Trigonal LaCdAg2 from first principles

This crystal was modelled from LaAuAg2 (R3m) by replacing Au by Cd.

Our DFT code relaxed the cell in r2SCAN, with our DFT code's soft PAW datasets, plane waves to 500 eV, Gaussian smearing of 0.1 eV. A copy was also relaxed with PBEsol (our DFT code).

Computing times, on virtual CPUs of a shared AMD EPYC server
Method | k-points | One run
r2SCAN (our DFT code) | 10×10×10 | 81 s on 1 CPU
PBEsol (our DFT code) | 10×10×10 | 38 s on 1 CPU
r2SCAN+D3(BJ) (our DFT code) | 10×10×10 | 57 s on 1 CPU
HSE06 (our DFT code) | 8×8×8 | 75 s on 6 CPUs
One run is the wall time to compute the 4-atom cell from scratch, at fixed geometry with those k-points, plus any analysis of its bands, orbitals and charges, which differs between methods.

The plasma energy is the unscreened one, from the bands' slopes on the Fermi surface, which was sampled on a fine grid of its own, and not on the k-mesh. It is not the plasmon's energy, which is shifted by transitions between bands. Among metals that have been measured, Drude fits to optical data mostly come within 10% of such values for simple and noble metals. They are up to about 40% lower for transition metals and their compounds, and lower still for strongly correlated ones. The mean over directions is a root mean square, and can be far from the value in any one direction: here the values in the basal plane and along c differ by a factor of up to 2.0. The product ρλ of resistivity and mean free path follows from the Fermi surface alone, which was sampled on a fine grid of its own, and not on the k-mesh. It assumes one mean free path λ for all electrons, and gives neither ρ nor λ by itself. The smaller it is, the less resistivity a thin film's or wire's surfaces add. As a guide to real films it is rough: among metals that have been measured, fits to resistivity against thickness match it for some, and are larger for most, at times tenfold. The mean over directions is a harmonic one, and can be far from the value in any one direction: here the values in the basal plane and along c differ by a factor of up to 2.5.

data_LaCdAg2
_symmetry_space_group_name_H-M 'R3m'
_symmetry_Int_Tables_number 160
_cell_length_a 4.808
_cell_length_b 4.808
_cell_length_c 14.581
_cell_angle_alpha 90
_cell_angle_beta 90
_cell_angle_gamma 120
loop_
_atom_site_label
_atom_site_fract_x
_atom_site_fract_y
_atom_site_fract_z
Ag1 0 0 0.2094
Ag2 0 0 0.518
La1 0 0 0.995
Cd1 0 0 0.7773

Property | r2SCAN | PBEsol
Formation energy (eV/atom) | −0.217 | −0.195
Volume per atom (Å³) | 24.33 | 23.24
Drude plasma energy (mean over directions), in eV | 4.46 | 4.63
Resistivity times mean free path, ρλ (mean over directions), in 10⁻¹⁶ Ω m² | 13.1 | 11.9

It has no band gap in r2SCAN. It has none in HSE06 either.

At 0 K, PBEsol in the program VASP finds no imaginary vibration at the zone centre.